Relaxed structures: CsAlSe2

In CsAlSe2, one Al atom in 8 was replaced by Si, Cd or Pb. All runs used one cell of 32 atoms, in which the atoms and the lattice relaxed.

CsAlSe2 (Ama2), relaxed in r2SCAN (our DFT code):
{"group": "Ama2", "cell": {"a": 6.124, "b": 13.127, "c": 7.72}, "sites": [["Al", "4a", 0, 0, 0.6142], ["Cs", "4b", 0.25, 0.3132, 0.4936], ["Se", "4b", 0.25, 0.0939, 0.7919], ["Se", "4b", 0.25, 0.3948, 0.9572]]}

CsAlSe2 (Ama2), relaxed in r2SCAN+rVV10 (our DFT code):
{"group": "Ama2", "cell": {"a": 6.111, "b": 13.024, "c": 7.404}, "sites": [["Al", "4a", 0, 0, 0.6171], ["Cs", "4b", 0.25, 0.3044, 0.4823], ["Se", "4b", 0.25, 0.093, 0.8042], ["Se", "4b", 0.25, 0.3938, 0.9533]]}

CsAlSe2 (Ama2), relaxed in LDA (CP2K):
{"group": "Ama2", "cell": {"a": 6.042, "b": 12.57, "c": 7.443}, "sites": [["Al", "4a", 0, 0, 0.6134], ["Cs", "4b", 0.25, 0.3137, 0.4899], ["Se", "4b", 0.25, 0.0968, 0.7989], ["Se", "4b", 0.25, 0.3882, 0.9547]]}

Si substituting for Al in CsAlSe2 (Ama2), 1 in 8, spin-polarized, relaxed in r2SCAN (our DFT code):
32
Lattice="-6.1591 -0.062 7.6219 -6.1591 -0.062 -7.6219 -0.13 -13.2161 0" pbc="T T T"
Si -6.159 -0.062 -4.442
Cs -7.736 -9.151 -3.711
Cs -4.712 -4.189 -3.711
Se -4.59 -11.577 -3.621
Se -7.858 -1.763 -3.621
Se -4.664 -7.87 -2.237
Se -7.784 -5.47 -2.237
Al -9.302 -6.711 -0.863
Al -6.224 -6.67 -0.869
Al -3.146 -6.629 -0.863
Cs -4.664 -10.779 0.027
Cs -7.784 -2.561 0.027
Cs -10.948 -10.829 0.093
Cs -1.5 -2.511 0.093
Se -7.742 -8.079 0.329
Se -1.598 -8.001 0.348
Se -10.85 -5.339 0.348
Se -4.706 -5.261 0.329
Se -7.81 -12.078 1.445
Se -4.639 -1.263 1.445
Se -1.603 -12.068 1.738
Se -10.845 -1.272 1.738
Al -9.318 -13.193 2.927
Al -6.159 -0.062 2.855
Al -3.13 -0.147 2.927
Cs -7.743 -9.165 3.84
Cs -4.705 -4.175 3.84
Se -4.763 -11.934 4.113
Se -7.685 -1.406 4.113
Se -4.68 -7.897 5.403
Se -7.769 -5.443 5.403
Al -6.224 -6.67 6.764

Si substituting for Al in CsAlSe2 (Ama2), 1 in 8, spin-polarized, relaxed in PBEsol (our DFT code):
32
Lattice="-6.1217 -0.0542 7.5331 -6.1217 -0.0542 -7.5331 -0.1156 -12.8893 0" pbc="T T T"
Si -6.122 -0.054 -4.422
Cs -7.69 -8.893 -3.667
Cs -4.669 -4.105 -3.667
Se -4.57 -11.284 -3.535
Se -7.789 -1.714 -3.535
Se -4.632 -7.712 -2.241
Se -7.727 -5.286 -2.241
Al -9.238 -6.532 -0.857
Al -6.18 -6.499 -0.863
Al -3.121 -6.465 -0.857
Cs -4.637 -10.527 0.044
Cs -7.722 -2.47 0.044
Cs -10.861 -10.571 0.104
Cs -1.498 -2.427 0.104
Se -7.691 -7.92 0.33
Se -1.582 -7.854 0.348
Se -10.777 -5.144 0.348
Se -4.668 -5.077 0.33
Se -7.753 -11.733 1.429
Se -4.606 -1.265 1.429
Se -1.589 -11.726 1.664
Se -10.771 -1.272 1.664
Al -6.122 -0.054 2.842
Al -9.254 -12.879 2.901
Al -3.106 -0.119 2.901
Cs -7.689 -8.912 3.812
Cs -4.67 -4.086 3.812
Se -4.72 -11.57 4.082
Se -7.639 -1.427 4.082
Se -4.644 -7.731 5.311
Se -7.715 -5.266 5.311
Al -6.18 -6.499 6.682

Si substituting for Al in CsAlSe2 (Ama2), 1 in 8, spin-polarized, relaxed in LDA (CP2K):
32
Lattice="-6.0752 -0.0585 7.3687 -6.0752 -0.0585 -7.3687 -0.1267 -12.6325 0" pbc="T T T"
Si -6.075 -0.059 -4.319
Cs -7.639 -8.746 -3.569
Cs -4.638 -4.004 -3.569
Se -4.543 -11.041 -3.443
Se -7.734 -1.709 -3.443
Se -4.6 -7.559 -2.219
Se -7.677 -5.19 -2.219
Al -9.173 -6.413 -0.831
Al -6.138 -6.375 -0.84
Al -3.104 -6.336 -0.831
Cs -10.8 -10.374 0.106
Cs -4.621 -10.301 0.06
Cs -7.656 -2.449 0.06
Cs -1.477 -2.375 0.106
Se -7.634 -7.808 0.327
Se -4.643 -4.941 0.327
Se -1.578 -7.732 0.352
Se -10.699 -5.017 0.352
Se -7.709 -11.5 1.374
Se -4.568 -1.25 1.374
Se -1.593 -11.487 1.596
Se -10.684 -1.263 1.596
Al -9.191 -12.637 2.84
Al -6.075 -0.059 2.78
Al -3.086 -0.112 2.84
Cs -7.632 -8.742 3.741
Cs -4.645 -4.008 3.741
Se -4.702 -11.301 3.993
Se -7.575 -1.449 3.993
Se -4.616 -7.588 5.177
Se -7.661 -5.162 5.177
Al -6.138 -6.375 6.548

Cd substituting for Al in CsAlSe2 (Ama2), 1 in 8, spin-polarized, relaxed in r2SCAN (our DFT code):
32
Lattice="-6.1944 -0.0056 7.6935 -6.1944 -0.0056 -7.6935 -0.0095 -13.1646 0" pbc="T T T"
Cd -6.194 -0.006 -4.464
Cs -7.744 -9.058 -3.778
Cs -4.654 -4.118 -3.778
Se -4.312 -11.676 -3.424
Se -8.086 -1.5 -3.424
Se -4.628 -7.765 -2.282
Se -7.77 -5.411 -2.282
Al -9.297 -6.629 -0.88
Al -6.199 -6.588 -0.902
Al -3.102 -6.546 -0.88
Cs -4.668 -10.62 0.046
Cs -7.731 -2.556 0.046
Cs -10.944 -10.827 0.076
Cs -1.454 -2.349 0.076
Se -7.721 -7.986 0.309
Se -1.577 -7.925 0.349
Se -10.822 -5.251 0.349
Se -4.678 -5.189 0.309
Se -7.729 -11.953 1.498
Se -4.67 -1.222 1.498
Se -1.697 -11.881 1.587
Se -10.701 -1.295 1.587
Al -9.228 -0.008 2.933
Al -6.194 -0.006 2.871
Al -3.16 -0.003 2.933
Cs -7.751 -9.072 3.898
Cs -4.647 -4.104 3.898
Se -4.733 -11.765 4.116
Se -7.665 -1.41 4.116
Se -4.671 -7.858 5.481
Se -7.728 -5.318 5.481
Al -6.199 -6.588 6.832

Cd substituting for Al in CsAlSe2 (Ama2), 1 in 8, spin-polarized, relaxed in PBEsol (our DFT code):
32
Lattice="-6.1595 0.0252 7.6028 -6.1595 0.0252 -7.6028 0.0557 -12.7962 0" pbc="T T T"
Cd -6.16 0.025 -4.427
Cs -7.683 -8.759 -3.719
Cs -4.58 -3.987 -3.719
Se -4.236 -11.302 -3.355
Se -8.027 -1.444 -3.355
Se -4.578 -7.569 -2.286
Se -7.686 -5.177 -2.286
Al -9.212 -6.391 -0.87
Al -6.132 -6.373 -0.894
Al -3.052 -6.355 -0.87
Cs -10.795 -10.501 0.077
Cs -4.568 -10.334 0.069
Cs -7.696 -2.412 0.069
Cs -1.468 -2.245 0.077
Se -7.653 -7.778 0.309
Se -4.61 -4.968 0.309
Se -1.541 -7.752 0.358
Se -10.723 -4.994 0.358
Se -7.621 -11.546 1.466
Se -1.597 -11.513 1.534
Se -10.666 -1.233 1.534
Se -4.643 -1.2 1.466
Al -3.082 -12.773 2.906
Al -9.181 0.028 2.906
Al -6.16 0.025 2.851
Cs -7.673 -8.759 3.86
Cs -4.59 -3.986 3.86
Se -4.631 -11.344 4.075
Se -7.632 -1.402 4.075
Se -4.616 -7.647 5.389
Se -7.648 -5.099 5.389
Al -6.132 -6.373 6.754

Cd substituting for Al in CsAlSe2 (Ama2), 1 in 8, spin-polarized, relaxed in LDA (CP2K):
32
Lattice="-6.1142 -0.0513 7.4117 -6.1142 -0.0513 -7.4117 -0.1072 -12.5384 0" pbc="T T T"
Cd -6.114 -0.051 -4.307
Cs -7.671 -8.736 -3.59
Cs -4.665 -3.905 -3.59
Se -4.397 -11.022 -3.329
Se -7.939 -1.619 -3.329
Se -4.614 -7.466 -2.245
Se -7.722 -5.175 -2.245
Al -9.226 -6.38 -0.833
Al -6.168 -6.321 -0.847
Al -3.11 -6.261 -0.833
Cs -10.909 -10.403 0.107
Cs -4.715 -10.191 0.061
Cs -7.621 -2.45 0.061
Cs -1.427 -2.238 0.107
Se -7.662 -7.747 0.329
Se -4.674 -4.894 0.329
Se -1.592 -7.647 0.369
Se -10.744 -4.994 0.369
Se -7.728 -11.394 1.387
Se -4.608 -1.247 1.387
Se -1.77 -11.304 1.454
Se -10.566 -1.337 1.454
Al -9.221 -12.598 2.822
Al -6.114 -0.051 2.78
Al -3.114 -0.043 2.822
Cs -7.693 -8.698 3.788
Cs -4.643 -3.944 3.788
Se -4.759 -11.171 3.992
Se -7.577 -1.47 3.992
Se -4.646 -7.554 5.231
Se -7.69 -5.087 5.231
Al -6.168 -6.321 6.593

Pb substituting for Al in CsAlSe2 (Ama2), 1 in 8, spin-polarized, relaxed in r2SCAN (our DFT code):
32
Lattice="-6.2592 -0.1665 7.5715 -6.2592 -0.1665 -7.5715 -0.3594 -13.3424 0" pbc="T T T"
Pb -6.259 -0.167 -3.988
Cs -7.956 -9.251 -3.73
Cs -4.922 -4.425 -3.73
Se -4.52 -11.702 -3.45
Se -8.357 -1.974 -3.45
Se -4.827 -7.989 -2.246
Se -8.051 -5.687 -2.246
Al -9.57 -6.95 -0.873
Al -6.439 -6.838 -0.883
Al -3.308 -6.725 -0.873
Cs -11.448 -11.275 0.043
Cs -1.43 -2.4 0.043
Cs -4.987 -10.82 0.136
Cs -7.891 -2.855 0.136
Se -7.949 -8.262 0.312
Se -1.723 -8.082 0.313
Se -11.155 -5.594 0.313
Se -4.929 -5.414 0.312
Se -8.183 -12.359 1.329
Se -4.695 -1.316 1.329
Se -1.999 -12.137 1.747
Se -10.879 -1.538 1.747
Al -6.259 -0.167 2.731
Al -9.6 -13.532 2.861
Al -3.278 -0.144 2.861
Cs -7.96 -9.379 3.806
Cs -4.917 -4.296 3.806
Se -5.196 -12.07 3.993
Se -7.682 -1.606 3.993
Se -4.856 -8.076 5.383
Se -8.021 -5.6 5.383
Al -6.439 -6.838 6.704

Pb substituting for Al in CsAlSe2 (Ama2), 1 in 8, spin-polarized, relaxed in PBEsol (our DFT code):
32
Lattice="-6.2257 -0.2109 7.4821 -6.2257 -0.2109 -7.4821 -0.4603 -13.0316 0" pbc="T T T"
Pb -6.226 -0.211 -3.976
Cs -7.953 -9.06 -3.682
Cs -4.959 -4.393 -3.682
Se -4.638 -11.403 -3.417
Se -8.273 -2.051 -3.417
Se -4.846 -7.876 -2.231
Se -8.065 -5.577 -2.231
Al -9.572 -6.863 -0.858
Al -6.456 -6.727 -0.857
Al -3.34 -6.591 -0.858
Cs -11.494 -11.125 0.052
Cs -5.083 -10.653 0.127
Cs -7.829 -2.801 0.127
Cs -1.418 -2.329 0.052
Se -7.95 -8.177 0.325
Se -1.751 -7.954 0.315
Se -11.16 -5.499 0.315
Se -4.962 -5.277 0.325
Se -8.244 -12.085 1.309
Se -4.667 -1.368 1.309
Se -2.107 -11.827 1.687
Se -10.805 -1.626 1.687
Al -6.226 -0.211 2.72
Al -9.661 -13.281 2.831
Al -3.251 -0.172 2.831
Cs -7.982 -9.208 3.783
Cs -4.93 -4.246 3.783
Se -5.267 -11.788 3.971
Se -7.645 -1.665 3.971
Se -4.871 -7.962 5.298
Se -8.041 -5.491 5.298
Al -6.456 -6.727 6.623

Pb substituting for Al in CsAlSe2 (Ama2), 1 in 8, spin-polarized, relaxed in r2SCAN+rVV10 (our DFT code):
32
Lattice="-6.2358 -0.1165 7.2393 -6.2358 -0.1165 -7.2393 -0.254 -13.2489 0" pbc="T T T"
Pb -6.236 -0.117 -3.777
Cs -7.891 -9.291 -3.465
Cs -4.835 -4.191 -3.465
Se -4.398 -11.559 -3.262
Se -8.328 -1.923 -3.262
Se -4.764 -7.883 -2.268
Se -7.962 -5.599 -2.268
Al -9.481 -6.82 -0.87
Al -6.363 -6.741 -0.892
Al -3.245 -6.662 -0.87
Cs -11.286 -10.981 0.128
Cs -1.44 -2.501 0.128
Cs -4.844 -10.569 0.228
Cs -7.881 -2.913 0.228
Se -7.878 -8.149 0.315
Se -1.678 -8.027 0.329
Se -11.048 -5.455 0.329
Se -4.848 -5.333 0.315
Se -8.029 -12.202 1.178
Se -4.697 -1.28 1.178
Se -1.869 -12.081 1.583
Se -10.856 -1.401 1.583
Al -6.236 -0.117 2.59
Al -9.462 -13.343 2.716
Al -3.263 -0.139 2.716
Cs -7.853 -9.337 3.704
Cs -4.873 -4.145 3.704
Se -5.047 -11.955 3.863
Se -7.679 -1.527 3.863
Se -4.797 -7.968 5.047
Se -7.929 -5.514 5.047
Al -6.363 -6.741 6.39

Pb substituting for Al in CsAlSe2 (Ama2), 1 in 8, spin-polarized, relaxed in LDA (CP2K):
32
Lattice="-6.1675 -0.1667 7.309 -6.1675 -0.1667 -7.309 -0.3702 -12.7569 0" pbc="T T T"
Pb -6.167 -0.167 -3.9
Cs -7.846 -8.881 -3.564
Cs -4.859 -4.209 -3.564
Se -4.523 -11.107 -3.336
Se -8.182 -1.983 -3.336
Se -4.762 -7.676 -2.217
Se -7.943 -5.414 -2.217
Al -9.438 -6.662 -0.832
Al -6.353 -6.545 -0.842
Al -3.267 -6.429 -0.832
Cs -11.288 -10.798 0.072
Cs -4.931 -10.379 0.13
Cs -7.775 -2.711 0.13
Cs -1.417 -2.293 0.072
Se -7.835 -8 0.316
Se -1.707 -7.813 0.323
Se -10.998 -5.277 0.323
Se -4.87 -5.091 0.316
Se -8.073 -11.769 1.257
Se -4.632 -1.321 1.257
Se -1.981 -11.574 1.617
Se -10.724 -1.517 1.617
Al -6.167 -0.167 2.664
Al -9.486 -12.938 2.771
Al -3.219 -0.152 2.771
Cs -7.853 -8.959 3.706
Cs -4.852 -4.131 3.706
Se -5.117 -11.474 3.889
Se -7.588 -1.616 3.889
Se -4.795 -7.775 5.156
Se -7.911 -5.316 5.156
Al -6.353 -6.545 6.486
